Nb2SiN (Amm2)

This crystal was modelled from W2CN (Amm2; itself made from WN by substitution) by replacing W by Nb, then replacing C by Si.

The geometry is from r2SCAN (VASP, 520 eV cutoff) under symmetry constraints. Single-point runs followed with optB88-vdW (VASP). Values from PBE (Quantum ESPRESSO) and the machine-learned potential PET-MAD-S 1.6 follow a separate relaxation.

Computing times, on virtual CPUs of a shared server
Method | k-points | One run
r2SCAN (VASP) | 10×6×10 | not given
r2SCAN (GPAW) | 10×6×10 | 45 min on 8 CPUs
PBE (Quantum ESPRESSO) | 10×6×10 | not given
optB88-vdW (VASP) | 10×6×10 | not given
r2SCAN+rVV10 (VASP) | 10×6×10 | not given
PET-MAD-S 1.6 | n/a | under 1 s on 1 CPU
One run is the wall time to compute the 12-atom cell from scratch, at fixed geometry with those k-points, plus any analysis of its bands, orbitals and charges, which differs between methods.

The cell's proportions changed by 26% as it relaxed. A machine-learned potential finds that this structure, once disturbed, distorts and gains at least 221 meV per atom. The density of states is a broadened average over interpolated bands, and can be 20% or more from the value at the Fermi level itself.

Property | Method and value
Formation energy (eV/atom) | r2SCAN gives −0.538, PBE gives −0.465, PET-MAD-S 1.6 gives −0.609
Volume per atom (Å³) | r2SCAN gives 14.10, PBE gives 14.24, PET-MAD-S 1.6 gives 13.64
Density of states within 0.4 eV of E_F (states/eV per atom) | r2SCAN gives 0.42, PBE gives 0.49, optB88-vdW gives 0.48

It has no band gap in r2SCAN, and the states at the Fermi level are mainly Nb d.

At 0 K, PET-MAD-S 1.6 finds it unstable, with imaginary vibration at the zone centre (down to 34i cm⁻¹).

data_Nb2SiN
_symmetry_space_group_name_H-M 'Amm2'
_symmetry_Int_Tables_number 38
_cell_length_a 6.968
_cell_length_b 2.931
_cell_length_c 16.567
_cell_angle_alpha 90
_cell_angle_beta 90
_cell_angle_gamma 90
loop_
_atom_site_label
_atom_site_fract_x
_atom_site_fract_y
_atom_site_fract_z
Si1 0.5 0 0.4357
Si2 0.5 0 0.7899
Si3 0 0 0.1222
N1 0 0 0.4426
N2 0 0 0.7936
N3 0.5 0 0.1149
Nb1 0.214 0 0.9927
Nb2 0.1983 0 0.3321
Nb3 0.2976 0 0.6591